Crystal record: Zn5Se4Te (Immm)

This crystal was derived from Pb5Se4Te (Immm) by replacing Pb by Sn, then replacing Sn by Zn.

Structure relaxed by r2SCAN in the program VASP. Relaxed separately: PBEsol (VASP) and the machine-learned potential PET-OMat-S.

Computing times, on virtual CPUs of a shared Intel Xeon server
Method | k-points | One run
r2SCAN (VASP) | 7×7×7 | 4 min on 6 CPUs
PBEsol (VASP) | 7×7×7 | 4.8 min on 1 CPU
TASK (VASP) | 7×7×7 | 5.1 min on 4 CPUs
HSE06 (VASP) | 4×4×4 | 36 min on 16 CPUs
PET-OMat-S | n/a | under 1 s on 1 CPU
One run is the wall time to compute the 10-atom cell from scratch, at fixed geometry with those k-points, plus any analysis of its bands, orbitals and charges, which differs between methods.

A machine-learned potential finds that this structure, once disturbed, distorts and gains at least 96 meV per atom. In a related crystal, the density of states at E_F still moved on a denser k-mesh. The density of states is a broadened average over interpolated bands, and can be 20% or more from the value at the Fermi level itself.

{"space_group": "Immm (No. 71)", "abc_angstrom": [3.763, 5.452, 19.272], "angles": [90, 90, 90], "sites": [["Se", "4j", 0.5, 0, 0.1022], ["Se", "4j", 0, 0.5, 0.2038], ["Te", "2d", 0, 0.5, 0], ["Zn", "2a", 0, 0, 0], ["Zn", "4i", 0, 0, 0.1956], ["Zn", "4i", 0, 0, 0.387]]}

At 0 K, PET-OMat-S finds it unstable, with imaginary vibration at the zone centre (down to 77i cm⁻¹).

Property | r2SCAN | PBEsol | PET-OMat-S
Formation energy (eV/atom) | −0.456 | −0.352 | −0.348
Volume per atom (Å³) | 19.77 | 19.23 | 20.45
Density of states at E_F (states/eV per atom) | 0.14 | 0.22 | n/a

It has no band gap in r2SCAN, and the states at the Fermi level are mainly Se p, Zn s and Te p. Local-orbital vdW-DF2 in the program SIESTA disagrees on the volume per atom, giving 22.57 Å³.

A sample of this composition has been made, with a cell that fits F-43m (Suthagar et al., 2012).